Relaxed structures: NiAgIn4

Films of NiAgIn4 with (100) faces were cut to different thicknesses. Each has the bulk's composition, and bare surfaces. The in-plane lattice was held at the bulk's, and all atoms relaxed.

The (100) surface of NiAgIn4 (I422), 6.8 Å film, relaxed in PBE (Quantum ESPRESSO):
12
Lattice="5.4922 0 0 0 6.7679 0 0 0 18.567" pbc="T T F"
In 3.499 1.402 6.386
In 1.993 5.366 6.386
Ag 0 3.384 7.343
Ni 2.746 3.384 7.978
In 1.354 1.146 8.658
In 4.139 5.622 8.658
In 4.1 2.238 9.909
In 1.392 4.53 9.909
Ni 0 0 10.589
Ag 2.746 0 11.224
In 0.753 1.982 12.181
In 4.739 4.785 12.181

The (100) surface of NiAgIn4 (I422), 10.2 Å film, relaxed in PBE (Quantum ESPRESSO):
18
Lattice="5.4922 0 0 0 6.7679 0 0 0 21.9555" pbc="T T F"
In 3.557 1.373 6.583
In 1.935 5.395 6.583
Ag 0 3.384 7.517
Ni 2.746 3.384 8.081
In 1.281 1.093 8.681
In 4.211 5.675 8.681
In 4.194 2.233 9.986
In 1.298 4.535 9.986
Ni 0 0 10.978
Ag 2.746 0 10.978
In 1.298 2.233 11.969
In 4.194 4.535 11.969
In 4.211 1.093 13.274
In 1.281 5.675 13.274
Ni 2.746 3.384 13.874
Ag 0 3.384 14.438
In 1.935 1.373 15.373
In 3.557 5.395 15.373

The (100) surface of NiAgIn4 (I422), 13.6 Å film, relaxed in PBE (Quantum ESPRESSO):
24
Lattice="5.4922 0 0 0 6.7679 0 0 0 25.344" pbc="T T F"
In 3.493 1.408 6.396
In 1.999 5.36 6.396
Ag 0 3.384 7.424
Ni 2.746 3.384 7.948
In 1.297 1.061 8.655
In 4.195 5.707 8.655
In 4.147 2.239 9.89
In 1.345 4.529 9.89
Ni 0 0 10.914
Ag 2.746 0 11.029
In 1.356 2.295 12.015
In 4.136 4.473 12.015
In 4.102 1.089 13.329
In 1.39 5.679 13.329
Ag 0 3.384 14.315
Ni 2.746 3.384 14.43
In 1.401 1.145 15.454
In 4.091 5.623 15.454
In 4.043 2.323 16.689
In 1.449 4.445 16.689
Ni 0 0 17.395
Ag 2.746 0 17.919
In 0.747 1.976 18.948
In 4.745 4.792 18.948
